Relaxed structures: Sc2InGaSe6

In Sc2InGaSe6, every Sc atom was replaced by Al, Y or Lu. Each began in the structure of Sc2InGaSe6, and the atoms and the lattice relaxed within its symmetry.

Sc2InGaSe6 (P-3m1), unstable to distortion according to a learned potential, relaxed in r2SCAN (VASP):
{"group": "P-3m1", "cell": {"a": 4.302, "c": 16.276}, "sites": [["Ga", "1b", 0, 0, 0.5], ["In", "1a", 0, 0, 0], ["Sc", "2d", "1/3", "2/3", 0.7458], ["Se", "2c", 0, 0, 0.2544], ["Se", "2d", "1/3", "2/3", 0.5773], ["Se", "2d", "1/3", "2/3", 0.9146]]}

Sc2InGaSe6 (P-3m1), unstable to distortion according to a learned potential, relaxed in optB88-vdW (CP2K):
{"group": "P-3m1", "cell": {"a": 4.342, "c": 16.368}, "sites": [["Ga", "1b", 0, 0, 0.5], ["In", "1a", 0, 0, 0], ["Sc", "2d", "1/3", "2/3", 0.7456], ["Se", "2c", 0, 0, 0.2539], ["Se", "2d", "1/3", "2/3", 0.579], ["Se", "2d", "1/3", "2/3", 0.9132]]}

Al2InGaSe6 (P-3m1), relaxed in r2SCAN (VASP):
{"group": "P-3m1", "cell": {"a": 3.858, "c": 18.803}, "sites": [["Al", "2d", "1/3", "2/3", 0.7011], ["Ga", "1b", 0, 0, 0.5], ["In", "1a", 0, 0, 0], ["Se", "2c", 0, 0, 0.2465], ["Se", "2d", "1/3", "2/3", 0.5751], ["Se", "2d", "1/3", "2/3", 0.9149]]}

Al2InGaSe6 (P-3m1), relaxed in PBE (VASP):
{"group": "P-3m1", "cell": {"a": 3.89, "c": 19.141}, "sites": [["Al", "2d", "1/3", "2/3", 0.6997], ["Ga", "1b", 0, 0, 0.5], ["In", "1a", 0, 0, 0], ["Se", "2c", 0, 0, 0.2469], ["Se", "2d", "1/3", "2/3", 0.575], ["Se", "2d", "1/3", "2/3", 0.9154]]}

Al2InGaSe6 (P-3m1), relaxed in optB88-vdW (CP2K):
{"group": "P-3m1", "cell": {"a": 3.907, "c": 18.876}, "sites": [["Al", "2d", "1/3", "2/3", 0.7033], ["Ga", "1b", 0, 0, 0.5], ["In", "1a", 0, 0, 0], ["Se", "2c", 0, 0, 0.2429], ["Se", "2d", "1/3", "2/3", 0.577], ["Se", "2d", "1/3", "2/3", 0.9137]]}

Y2InGaSe6 (P-3m1), unstable to distortion according to a learned potential, relaxed in PBE (VASP):
{"group": "P-3m1", "cell": {"a": 4.557, "c": 16.582}, "sites": [["Ga", "1b", 0, 0, 0.5], ["In", "1a", 0, 0, 0], ["Se", "2c", 0, 0, 0.2516], ["Se", "2d", "1/3", "2/3", 0.571], ["Se", "2d", "1/3", "2/3", 0.9207], ["Y", "2d", "1/3", "2/3", 0.745]]}

Y2InGaSe6 (P-3m1), unstable to distortion according to a learned potential, relaxed in optB88-vdW (CP2K):
{"group": "P-3m1", "cell": {"a": 4.557, "c": 16.603}, "sites": [["Ga", "1b", 0, 0, 0.5], ["In", "1a", 0, 0, 0], ["Se", "2c", 0, 0, 0.2507], ["Se", "2d", "1/3", "2/3", 0.5726], ["Se", "2d", "1/3", "2/3", 0.9197], ["Y", "2d", "1/3", "2/3", 0.7449]]}

Lu2InGaSe6 (P-3m1), unstable to distortion according to a learned potential, relaxed in PBE (VASP):
{"group": "P-3m1", "cell": {"a": 4.49, "c": 16.489}, "sites": [["Ga", "1b", 0, 0, 0.5], ["In", "1a", 0, 0, 0], ["Lu", "2d", "1/3", "2/3", 0.7453], ["Se", "2c", 0, 0, 0.2523], ["Se", "2d", "1/3", "2/3", 0.5735], ["Se", "2d", "1/3", "2/3", 0.9185]]}

Lu2InGaSe6 (P-3m1), held on the lattice of Sc2InGaSe6, relaxed in r2SCAN (VASP):
{"group": "P-3m1", "cell": {"a": 4.303, "c": 16.275}, "sites": [["Ga", "1b", 0, 0, 0.5], ["In", "1a", 0, 0, 0], ["Lu", "2d", "1/3", "2/3", 0.7422], ["Se", "2c", 0, 0, 0.2392], ["Se", "2d", "1/3", "2/3", 0.5734], ["Se", "2d", "1/3", "2/3", 0.9172]]}

Lu2InGaSe6 (P-3m1), held on the lattice of Sc2InGaSe6, relaxed in PBE (VASP):
{"group": "P-3m1", "cell": {"a": 4.345, "c": 16.325}, "sites": [["Ga", "1b", 0, 0, 0.5], ["In", "1a", 0, 0, 0], ["Lu", "2d", "1/3", "2/3", 0.7411], ["Se", "2c", 0, 0, 0.2369], ["Se", "2d", "1/3", "2/3", 0.5728], ["Se", "2d", "1/3", "2/3", 0.9172]]}

Lu2InGaSe6 (P-3m1), held on the lattice of Sc2InGaSe6, relaxed in optB88-vdW (CP2K):
{"group": "P-3m1", "cell": {"a": 4.342, "c": 16.367}, "sites": [["Ga", "1b", 0, 0, 0.5], ["In", "1a", 0, 0, 0], ["Lu", "2d", "1/3", "2/3", 0.7408], ["Se", "2c", 0, 0, 0.2389], ["Se", "2d", "1/3", "2/3", 0.5742], ["Se", "2d", "1/3", "2/3", 0.916]]}
